Relaxed structures: GaAl3O6

In GaAl3O6, every Ga atom was replaced by Sc, In, Lu or Bi. Each began in the structure of GaAl3O6, and the atoms and the lattice relaxed within its symmetry.

LuAl3O6 (R3), held on the lattice of GaAl3O6, relaxed in PBE:
{"group": "R3", "cell": {"a": 4.871, "c": 13.244}, "sites": [["Al", "3a", 0, 0, 0.1502], ["Al", "3a", 0, 0, 0.3545], ["Al", "3a", 0, 0, 0.8451], ["Lu", "3a", 0, 0, 0.6249], ["O", "9b", 0.0228, 0.6815, 0.4238], ["O", "9b", 0.0887, 0.3518, 0.918]]}
